Relaxed structures: RuOCl2

Hydrostatic pressure was applied to RuOCl2. The atoms and the lattice relaxed at each pressure.

RuOCl2 (Immm), relaxed in r2SCAN+D3(BJ) (our DFT code):
{"group": "Immm", "cell": {"a": 3.536, "b": 3.643, "c": 11.37}, "sites": [["Cl", "4j", 0, 0.5, 0.3583], ["O", "2d", 0, 0.5, 0], ["Ru", "2a", 0, 0, 0]]}

RuOCl2 (Immm), relaxed in rVV10 (our DFT code):
{"group": "Immm", "cell": {"a": 3.606, "b": 3.691, "c": 11.166}, "sites": [["Cl", "4j", 0, 0.5, 0.354], ["O", "2d", 0, 0.5, 0], ["Ru", "2a", 0, 0, 0]]}

RuOCl2 (Immm), relaxed in vdW-DF2 (VASP):
{"group": "Immm", "cell": {"a": 3.667, "b": 3.734, "c": 11.636}, "sites": [["Cl", "4j", 0, 0.5, 0.357], ["O", "2d", 0, 0.5, 0], ["Ru", "2a", 0, 0, 0]]}

RuOCl2 (Immm), relaxed in HSE06+D3(BJ) (our DFT code):
{"group": "Immm", "cell": {"a": 3.515, "b": 3.618, "c": 11.276}, "sites": [["Cl", "4j", 0, 0.5, 0.3587], ["O", "2d", 0, 0.5, 0], ["Ru", "2a", 0, 0, 0]]}

RuOCl2 (Immm), relaxed in optB88-vdW (CP2K):
{"group": "Immm", "cell": {"a": 3.585, "b": 3.687, "c": 11.198}, "sites": [["Cl", "4j", 0, 0.5, 0.3545], ["O", "2d", 0, 0.5, 0], ["Ru", "2a", 0, 0, 0]]}

RuOCl2 (Immm), at 2 GPa, relaxed in r2SCAN+D3(BJ) (our DFT code):
{"group": "Immm", "cell": {"a": 3.528, "b": 3.634, "c": 10.801}, "sites": [["Cl", "4j", 0, 0.5, 0.352], ["O", "2d", 0, 0.5, 0], ["Ru", "2a", 0, 0, 0]]}

RuOCl2 (Immm), at 2 GPa, relaxed in rVV10 (our DFT code):
{"group": "Immm", "cell": {"a": 3.593, "b": 3.681, "c": 10.706}, "sites": [["Cl", "4j", 0, 0.5, 0.3487], ["O", "2d", 0, 0.5, 0], ["Ru", "2a", 0, 0, 0]]}

RuOCl2 (Immm), at 2 GPa, relaxed in vdW-DF2 (VASP):
{"group": "Immm", "cell": {"a": 3.648, "b": 3.723, "c": 11.091}, "sites": [["Cl", "4j", 0, 0.5, 0.351], ["O", "2d", 0, 0.5, 0], ["Ru", "2a", 0, 0, 0]]}

RuOCl2 (Immm), at 2 GPa, relaxed in HSE06+D3(BJ) (our DFT code):
{"group": "Immm", "cell": {"a": 3.505, "b": 3.609, "c": 10.736}, "sites": [["Cl", "4j", 0, 0.5, 0.3525], ["O", "2d", 0, 0.5, 0], ["Ru", "2a", 0, 0, 0]]}

RuOCl2 (Immm), at 2 GPa, relaxed in optB88-vdW (CP2K):
{"group": "Immm", "cell": {"a": 3.573, "b": 3.678, "c": 10.718}, "sites": [["Cl", "4j", 0, 0.5, 0.3491], ["O", "2d", 0, 0.5, 0], ["Ru", "2a", 0, 0, 0]]}

RuOCl2 (Immm), at 4 GPa, relaxed in r2SCAN+D3(BJ) (our DFT code):
{"group": "Immm", "cell": {"a": 3.521, "b": 3.627, "c": 10.453}, "sites": [["Cl", "4j", 0, 0.5, 0.348], ["O", "2d", 0, 0.5, 0], ["Ru", "2a", 0, 0, 0]]}

RuOCl2 (Immm), at 4 GPa, relaxed in rVV10 (our DFT code):
{"group": "Immm", "cell": {"a": 3.581, "b": 3.673, "c": 10.404}, "sites": [["Cl", "4j", 0, 0.5, 0.3452], ["O", "2d", 0, 0.5, 0], ["Ru", "2a", 0, 0, 0]]}

RuOCl2 (Immm), at 4 GPa, relaxed in vdW-DF2 (VASP):
{"group": "Immm", "cell": {"a": 3.632, "b": 3.713, "c": 10.748}, "sites": [["Cl", "4j", 0, 0.5, 0.3472], ["O", "2d", 0, 0.5, 0], ["Ru", "2a", 0, 0, 0]]}

RuOCl2 (Immm), at 4 GPa, relaxed in HSE06+D3(BJ) (our DFT code):
{"group": "Immm", "cell": {"a": 3.497, "b": 3.602, "c": 10.391}, "sites": [["Cl", "4j", 0, 0.5, 0.3486], ["O", "2d", 0, 0.5, 0], ["Ru", "2a", 0, 0, 0]]}

RuOCl2 (Immm), at 4 GPa, relaxed in optB88-vdW (CP2K):
{"group": "Immm", "cell": {"a": 3.563, "b": 3.67, "c": 10.404}, "sites": [["Cl", "4j", 0, 0.5, 0.3455], ["O", "2d", 0, 0.5, 0], ["Ru", "2a", 0, 0, 0]]}

RuOCl2 (Immm), at 6 GPa, relaxed in r2SCAN+D3(BJ) (our DFT code):
{"group": "Immm", "cell": {"a": 3.513, "b": 3.619, "c": 10.197}, "sites": [["Cl", "4j", 0, 0.5, 0.3451], ["O", "2d", 0, 0.5, 0], ["Ru", "2a", 0, 0, 0]]}

RuOCl2 (Immm), at 6 GPa, relaxed in rVV10 (our DFT code):
{"group": "Immm", "cell": {"a": 3.57, "b": 3.665, "c": 10.175}, "sites": [["Cl", "4j", 0, 0.5, 0.3426], ["O", "2d", 0, 0.5, 0], ["Ru", "2a", 0, 0, 0]]}

RuOCl2 (Immm), at 6 GPa, relaxed in vdW-DF2 (VASP):
{"group": "Immm", "cell": {"a": 3.617, "b": 3.704, "c": 10.49}, "sites": [["Cl", "4j", 0, 0.5, 0.3444], ["O", "2d", 0, 0.5, 0], ["Ru", "2a", 0, 0, 0]]}

RuOCl2 (Immm), at 6 GPa, relaxed in HSE06+D3(BJ) (our DFT code):
{"group": "Immm", "cell": {"a": 3.489, "b": 3.595, "c": 10.135}, "sites": [["Cl", "4j", 0, 0.5, 0.3456], ["O", "2d", 0, 0.5, 0], ["Ru", "2a", 0, 0, 0]]}

RuOCl2 (Immm), at 6 GPa, relaxed in optB88-vdW (CP2K):
{"group": "Immm", "cell": {"a": 3.553, "b": 3.663, "c": 10.17}, "sites": [["Cl", "4j", 0, 0.5, 0.3428], ["O", "2d", 0, 0.5, 0], ["Ru", "2a", 0, 0, 0]]}
